Relaxed structures: Cd4Zn2SSe5

In Cd4Zn2SSe5, one Zn atom in 6 (site 2 of 2) was replaced by Mg or Au. All runs used one cell of 36 atoms, in which the atoms and the lattice relaxed.

Mg substituting for Zn (site 2 of 2) in Cd4Zn2SSe5 (P3m1), 1 in 6, relaxed in r2SCAN (VASP):
{"group": "P31m", "cell": {"a": 7.275, "c": 20.755}, "sites": [["Cd", "1a", 0, 0, 0.339], ["Cd", "1a", 0, 0, 0.6711], ["Cd", "2b", "1/3", "2/3", 0.3407], ["Cd", "2b", "1/3", "2/3", 0.6683], ["Cd", "3c", 0, 0.3354, 0.1641], ["Cd", "3c", 0, 0.3364, 0.8316], ["Mg", "1a", 0, 0, 0.9953], ["S", "1a", 0, 0, 0.7936], ["S", "2b", "1/3", "2/3", 0.7907], ["Se", "1a", 0, 0, 0.1182], ["Se", "1a", 0, 0, 0.4673], ["Se", "2b", "1/3", "2/3", 0.1147], ["Se", "2b", "1/3", "2/3", 0.4685], ["Se", "3c", 0, 0.3316, 0.6211], ["Se", "3c", 0, 0.3346, 0.2916], ["Se", "3c", 0, 0.3451, 0.9597], ["Zn", "2b", "1/3", "2/3", 0.9962], ["Zn", "3c", 0, 0.3322, 0.5028]]}

Mg substituting for Zn (site 2 of 2) in Cd4Zn2SSe5 (P3m1), 1 in 6, relaxed in PBEsol (VASP):
{"group": "P31m", "cell": {"a": 7.227, "c": 20.598}, "sites": [["Cd", "1a", 0, 0, 0.3389], ["Cd", "1a", 0, 0, 0.6715], ["Cd", "2b", "1/3", "2/3", 0.3408], ["Cd", "2b", "1/3", "2/3", 0.6684], ["Cd", "3c", 0, 0.3356, 0.1643], ["Cd", "3c", 0, 0.3367, 0.8312], ["Mg", "1a", 0, 0, 0.9947], ["S", "1a", 0, 0, 0.7939], ["S", "2b", "1/3", "2/3", 0.7906], ["Se", "1a", 0, 0, 0.1188], ["Se", "1a", 0, 0, 0.4671], ["Se", "2b", "1/3", "2/3", 0.115], ["Se", "2b", "1/3", "2/3", 0.4685], ["Se", "3c", 0, 0.3314, 0.6214], ["Se", "3c", 0, 0.3348, 0.2917], ["Se", "3c", 0, 0.347, 0.9593], ["Zn", "2b", "1/3", "2/3", 0.9961], ["Zn", "3c", 0, 0.3321, 0.5026]]}

Au substituting for Zn (site 2 of 2) in Cd4Zn2SSe5 (P3m1), 1 in 6, relaxed in r2SCAN (VASP):
{"group": "P31m", "cell": {"a": 7.252, "c": 20.831}, "sites": [["Au", "1a", 0, 0, 0.9876], ["Cd", "1a", 0, 0, 0.3398], ["Cd", "1a", 0, 0, 0.6717], ["Cd", "2b", "1/3", "2/3", 0.3414], ["Cd", "2b", "1/3", "2/3", 0.6685], ["Cd", "3c", 0, 0.3304, 0.1646], ["Cd", "3c", 0, 0.3363, 0.8318], ["S", "1a", 0, 0, 0.7934], ["S", "2b", "1/3", "2/3", 0.7902], ["Se", "1a", 0, 0, 0.1158], ["Se", "1a", 0, 0, 0.4674], ["Se", "2b", "1/3", "2/3", 0.1154], ["Se", "2b", "1/3", "2/3", 0.4687], ["Se", "3c", 0, 0.3313, 0.621], ["Se", "3c", 0, 0.3348, 0.2917], ["Se", "3c", 0, 0.3477, 0.9594], ["Zn", "2b", "1/3", "2/3", 0.9974], ["Zn", "3c", 0, 0.3321, 0.5034]]}

Au substituting for Zn (site 2 of 2) in Cd4Zn2SSe5 (P3m1), 1 in 6, relaxed in PBEsol (VASP):
{"group": "P31m", "cell": {"a": 7.193, "c": 20.697}, "sites": [["Au", "1a", 0, 0, 0.9885], ["Cd", "1a", 0, 0, 0.3397], ["Cd", "1a", 0, 0, 0.6724], ["Cd", "2b", "1/3", "2/3", 0.3417], ["Cd", "2b", "1/3", "2/3", 0.6687], ["Cd", "3c", 0, 0.3301, 0.165], ["Cd", "3c", 0, 0.3367, 0.8317], ["S", "1a", 0, 0, 0.7938], ["S", "2b", "1/3", "2/3", 0.7902], ["Se", "1a", 0, 0, 0.1151], ["Se", "1a", 0, 0, 0.467], ["Se", "2b", "1/3", "2/3", 0.1154], ["Se", "2b", "1/3", "2/3", 0.4686], ["Se", "3c", 0, 0.3309, 0.621], ["Se", "3c", 0, 0.335, 0.2917], ["Se", "3c", 0, 0.3456, 0.9592], ["Zn", "2b", "1/3", "2/3", 0.9972], ["Zn", "3c", 0, 0.332, 0.5031]]}
